Relaxed structures: HfSn2S5Se

In HfSn2S5Se, every Hf atom was replaced by Ti, Zr or Nb. Each began in the structure of HfSn2S5Se, and the atoms and the lattice relaxed within its symmetry.

TiSn2S5Se (P3m1), relaxed in r2SCAN+D3(BJ):
{"group": "P3m1", "cell": {"a": 3.614, "c": 17.746}, "sites": [["S", "1b", "1/3", "2/3", 0.0777], ["S", "1b", "1/3", "2/3", 0.4111], ["S", "1c", "2/3", "1/3", 0.2446], ["S", "1c", "2/3", "1/3", 0.5822], ["S", "1c", "2/3", "1/3", 0.9292], ["Se", "1b", "1/3", "2/3", 0.758], ["Sn", "1a", 0, 0, 0.3279], ["Sn", "1a", 0, 0, 0.6658], ["Ti", "1a", 0, 0, 0.0036]]}

TiSn2S5Se (P3m1), relaxed in PBE+D3(BJ):
{"group": "P3m1", "cell": {"a": 3.608, "c": 17.314}, "sites": [["S", "1b", "1/3", "2/3", 0.0798], ["S", "1b", "1/3", "2/3", 0.4138], ["S", "1c", "2/3", "1/3", 0.2406], ["S", "1c", "2/3", "1/3", 0.5793], ["S", "1c", "2/3", "1/3", 0.9269], ["Se", "1b", "1/3", "2/3", 0.7625], ["Sn", "1a", 0, 0, 0.3272], ["Sn", "1a", 0, 0, 0.6663], ["Ti", "1a", 0, 0, 0.0036]]}

ZrSn2S5Se (P3m1), relaxed in r2SCAN+D3(BJ):
{"group": "P3m1", "cell": {"a": 3.69, "c": 17.875}, "sites": [["S", "1b", "1/3", "2/3", 0.0837], ["S", "1b", "1/3", "2/3", 0.4129], ["S", "1c", "2/3", "1/3", 0.2505], ["S", "1c", "2/3", "1/3", 0.5803], ["S", "1c", "2/3", "1/3", 0.9234], ["Se", "1b", "1/3", "2/3", 0.752], ["Sn", "1a", 0, 0, 0.3318], ["Sn", "1a", 0, 0, 0.6619], ["Zr", "1a", 0, 0, 0.0037]]}

NbSn2S5Se (P3m1), relaxed in r2SCAN+D3(BJ):
{"group": "P3m1", "cell": {"a": 3.598, "c": 17.88}, "sites": [["Nb", "1a", 0, 0, 0.0036], ["S", "1b", "1/3", "2/3", 0.0834], ["S", "1b", "1/3", "2/3", 0.4115], ["S", "1c", "2/3", "1/3", 0.2455], ["S", "1c", "2/3", "1/3", 0.5818], ["S", "1c", "2/3", "1/3", 0.9237], ["Se", "1b", "1/3", "2/3", 0.7569], ["Sn", "1a", 0, 0, 0.3286], ["Sn", "1a", 0, 0, 0.6651]]}

NbSn2S5Se (P3m1), relaxed in PBE+D3(BJ):
{"group": "P3m1", "cell": {"a": 3.588, "c": 17.451}, "sites": [["Nb", "1a", 0, 0, 0.0036], ["S", "1b", "1/3", "2/3", 0.0859], ["S", "1b", "1/3", "2/3", 0.414], ["S", "1c", "2/3", "1/3", 0.2413], ["S", "1c", "2/3", "1/3", 0.5791], ["S", "1c", "2/3", "1/3", 0.9211], ["Se", "1b", "1/3", "2/3", 0.7615], ["Sn", "1a", 0, 0, 0.3277], ["Sn", "1a", 0, 0, 0.6658]]}

TiSn2S5Se (P3m1), held on the lattice of HfSn2S5Se, relaxed in r2SCAN+D3(BJ):
{"group": "P3m1", "cell": {"a": 3.678, "c": 17.944}, "sites": [["S", "1b", "1/3", "2/3", 0.0754], ["S", "1b", "1/3", "2/3", 0.4088], ["S", "1c", "2/3", "1/3", 0.2463], ["S", "1c", "2/3", "1/3", 0.5844], ["S", "1c", "2/3", "1/3", 0.9314], ["Se", "1b", "1/3", "2/3", 0.7563], ["Sn", "1a", 0, 0, 0.3276], ["Sn", "1a", 0, 0, 0.6661], ["Ti", "1a", 0, 0, 0.0036]]}

TiSn2S5Se (P3m1), held on the lattice of HfSn2S5Se, relaxed in PBE+D3(BJ):
{"group": "P3m1", "cell": {"a": 3.674, "c": 17.548}, "sites": [["S", "1b", "1/3", "2/3", 0.077], ["S", "1b", "1/3", "2/3", 0.4112], ["S", "1c", "2/3", "1/3", 0.2424], ["S", "1c", "2/3", "1/3", 0.5822], ["S", "1c", "2/3", "1/3", 0.9292], ["Se", "1b", "1/3", "2/3", 0.7607], ["Sn", "1a", 0, 0, 0.3269], ["Sn", "1a", 0, 0, 0.667], ["Ti", "1a", 0, 0, 0.0034]]}
